Relaxed structures: Cu6BiSbSe8

Biaxial strain was applied to Cu6BiSbSe8 in the (001) plane. Positive strain is tensile. Indices refer to the conventional cell of the ordered crystal (Amm2). The atoms and the rest of the lattice relaxed, so that the only stress is the imposed one.

Cu6BiSbSe8 (Amm2), +1.2% biaxial strain in the (001) plane, relaxed in r2SCAN (VASP):
{"group": "Amm2", "cell": {"a": 8.238, "b": 8.151, "c": 11.099}, "sites": [["Bi", "2b", 0.5, 0, 0.0073], ["Cu", "2a", 0, 0, 0.4935], ["Cu", "2a", 0, 0, 0.991], ["Cu", "8f", 0.229, 0.249, 0.2508], ["Sb", "2b", 0.5, 0, 0.5118], ["Se", "4c", 0.2146, 0, 0.1367], ["Se", "4c", 0.2202, 0, 0.6381], ["Se", "4d", 0, 0.2496, 0.3799], ["Se", "4e", 0.5, 0.2307, 0.342]]}

Cu6BiSbSe8 (Amm2), +1.2% biaxial strain in the (001) plane, relaxed in PBEsol (GPAW):
{"group": "Amm2", "cell": {"a": 8.186, "b": 8.098, "c": 10.996}, "sites": [["Bi", "2b", 0.5, 0, 0.0087], ["Cu", "2a", 0, 0, 0.4916], ["Cu", "2a", 0, 0, 0.9902], ["Cu", "8f", 0.2312, 0.2496, 0.2509], ["Sb", "2b", 0.5, 0, 0.5138], ["Se", "4c", 0.212, 0, 0.1378], ["Se", "4c", 0.2168, 0, 0.6381], ["Se", "4d", 0, 0.2499, 0.3792], ["Se", "4e", 0.5, 0.2331, 0.341]]}

Cu6BiSbSe8 (Amm2), +2.4% biaxial strain in the (001) plane, relaxed in r2SCAN (VASP):
{"group": "Amm2", "cell": {"a": 8.336, "b": 8.247, "c": 10.902}, "sites": [["Bi", "2b", 0.5, 0, 0.007], ["Cu", "2a", 0, 0, 0.4938], ["Cu", "2a", 0, 0, 0.9904], ["Cu", "8f", 0.228, 0.2488, 0.2507], ["Sb", "2b", 0.5, 0, 0.5123], ["Se", "4c", 0.2149, 0, 0.1365], ["Se", "4c", 0.2203, 0, 0.6386], ["Se", "4d", 0, 0.2492, 0.3805], ["Se", "4e", 0.5, 0.2303, 0.3413]]}

Cu6BiSbSe8 (Amm2), +2.4% biaxial strain in the (001) plane, relaxed in PBEsol (GPAW):
{"group": "Amm2", "cell": {"a": 8.283, "b": 8.194, "c": 10.79}, "sites": [["Bi", "2b", 0.5, 0, 0.0094], ["Cu", "2a", 0, 0, 0.4916], ["Cu", "2a", 0, 0, 0.9892], ["Cu", "8f", 0.2313, 0.2494, 0.2508], ["Sb", "2b", 0.5, 0, 0.5146], ["Se", "4c", 0.2121, 0, 0.1378], ["Se", "4c", 0.217, 0, 0.6385], ["Se", "4d", 0, 0.2495, 0.3793], ["Se", "4e", 0.5, 0.2334, 0.3405]]}

Cu6BiSbSe8 (Amm2), +3.6% biaxial strain in the (001) plane, relaxed in r2SCAN (VASP):
{"group": "Amm2", "cell": {"a": 8.434, "b": 8.344, "c": 10.698}, "sites": [["Bi", "2b", 0.5, 0, 0.0066], ["Cu", "2a", 0, 0, 0.4941], ["Cu", "2a", 0, 0, 0.9895], ["Cu", "8f", 0.2277, 0.2486, 0.2506], ["Sb", "2b", 0.5, 0, 0.5133], ["Se", "4c", 0.2153, 0, 0.1362], ["Se", "4c", 0.2205, 0, 0.6392], ["Se", "4d", 0, 0.2488, 0.381], ["Se", "4e", 0.5, 0.2297, 0.3407]]}

Cu6BiSbSe8 (Amm2), +3.6% biaxial strain in the (001) plane, relaxed in PBEsol (GPAW):
{"group": "Amm2", "cell": {"a": 8.38, "b": 8.29, "c": 10.575}, "sites": [["Bi", "2b", 0.5, 0, 0.0094], ["Cu", "2a", 0, 0, 0.4918], ["Cu", "2a", 0, 0, 0.9884], ["Cu", "8f", 0.2312, 0.2491, 0.2508], ["Sb", "2b", 0.5, 0, 0.5155], ["Se", "4c", 0.2124, 0, 0.1376], ["Se", "4c", 0.2175, 0, 0.639], ["Se", "4d", 0, 0.2492, 0.3797], ["Se", "4e", 0.5, 0.2332, 0.3397]]}

Cu6BiSbSe8 (Amm2), +3.6% biaxial strain in the (001) plane, other dimensions held, relaxed in r2SCAN (VASP):
{"group": "Amm2", "cell": {"a": 8.434, "b": 8.344, "c": 11.3}, "sites": [["Bi", "2b", 0.5, 0, 0.0077], ["Cu", "2a", 0, 0, 0.4939], ["Cu", "2a", 0, 0, 0.993], ["Cu", "8f", 0.2251, 0.2495, 0.25], ["Sb", "2b", 0.5, 0, 0.5088], ["Se", "4c", 0.2169, 0, 0.1369], ["Se", "4c", 0.222, 0, 0.6373], ["Se", "4d", 0, 0.2498, 0.88], ["Se", "4e", 0.5, 0.2311, 0.3442]]}

Cu6BiSbSe8 (Amm2), +3.6% biaxial strain in the (001) plane, other dimensions held, relaxed in PBEsol (GPAW):
{"group": "Amm2", "cell": {"a": 8.38, "b": 8.29, "c": 11.202}, "sites": [["Bi", "2b", 0.5, 0, 0.0087], ["Cu", "2a", 0, 0, 0.4931], ["Cu", "2a", 0, 0, 0.9922], ["Cu", "8f", 0.2287, 0.2497, 0.2503], ["Sb", "2b", 0.5, 0, 0.5105], ["Se", "4c", 0.2145, 0, 0.1379], ["Se", "4c", 0.2192, 0, 0.6377], ["Se", "4d", 0, 0.2499, 0.8794], ["Se", "4e", 0.5, 0.2344, 0.3422]]}
